Crystal record: Ba4Co2In2O9 (Fmmm)

The starting structure is that of Ba4Sc2Cu2O9 (Fmmm), with Cu replaced by Co, and Sc replaced by In.

Method
VASP relaxed the atoms and the lattice in PBE+U, with PBE PAW potentials (O, Co, In_d, Ba_sv_GW), a 520 eV cutoff, Gaussian smearing of 0.05 eV, U = 3.32 eV on Co d and 4×4×4 k-points along the computed cell's own vectors. r2SCAN was run once at that geometry, with no U, from the same starting spins. The spins are collinear and spin–orbit coupling is left out, so no moment has an orbital part. An atom's moment is the part within a sphere round it, so the atoms' moments needn't add up to the cell's. In a test, such moments on V to Ni lay typically 0.2 to 0.4 μB from measured ordered moments. In a test, a search of spin orders like the one below ended with antiparallel spins for three in four known antiferromagnets, and with parallel ones for seven in eight ferromagnets.

Computing times, on virtual CPUs of a shared server
Method | k-points | Work | Runs | Total CPU time
PBE+U (VASP) | 4×4×4 | 1 cell of 17 atoms, relaxed | 5 | 2.7 h
r2SCAN (VASP) | 4×4×4 | 1 cell of 17 atoms, fixed geometry | 1 | 97 min
A total includes any relaxation, mostly from another method's geometry, and further runs for band edges, spin states, other properties or references, whose cells and meshes can differ.

The PBE+U formation energy is against the pure elements, each relaxed by the same method but with no U on Co. It includes the fitted corrections of Wang et al. (2021) that the Materials Project uses: −0.687 eV for each O and −1.638 eV for each Co. In a test on known compounds, such values lay typically 0.05 eV per atom from measured enthalpies, and over 0.18 in one case of ten. It doesn't show whether the crystal is stable against other compounds.

Structure
The crystal is orthorhombic (Fmmm). Its 17-atom cell in extended XYZ format, in Å:
17
Lattice="0 4.3048 7.9993 4.2203 0 7.9993 4.2203 4.3048 0" pbc="T T T"
O 4.22 6.824 9.708
O 4.22 1.786 9.708
O 4.22 6.824 6.29
O 4.22 1.786 6.29
O 4.22 4.305 11.747
O 4.22 4.305 4.252
O 2.11 2.152 4
O 6.33 6.457 11.999
O 4.22 4.305 7.999
Co 4.22 6.228 7.999
Co 4.22 2.382 7.999
In 0 2.152 4
In 4.22 2.152 4
Ba 2.09 4.305 10.1
Ba 6.351 4.305 10.1
Ba 2.09 4.305 5.898
Ba 6.351 4.305 5.898

Spin moments in μB, in the same order of atoms:
PBE+U: 0.13 −0.13 0.13 −0.13 0.00 0.00 0.00 0.00 0.00 2.51 −2.51 0.00 0.00 0.00 0.00 0.00 0.00
r2SCAN: 0.17 −0.17 0.17 −0.17 0.00 0.00 0.00 0.00 0.00 2.45 −2.45 0.00 0.00 0.00 0.00 0.00 0.00

Results
Net spin moment of the 17-atom cell: PBE+U gives 0.00 μB, r2SCAN gives 0.00 μB
Formation energy: PBE+U gives −2.312 eV/atom
Volume: PBE+U gives 17.10 Å³ per atom

In PBE+U the state given has antiparallel spins that cancel, and a gap at the computed k-points. Its spins started with sizes of 4 μB on Co. The crystal was first relaxed from a start with parallel spins, and one other pattern of signs was then tried at that geometry. That lay 68 meV per atom of Co below the first state, so it was relaxed in its turn and is the one given. The first had parallel spins, with a net moment of 6.00 μB for this cell. An order that wasn't tried may lie lower. The relaxation kept the symmetry of the atoms and their starting spins. Any distortions of under 0.02 Å were then averaged out.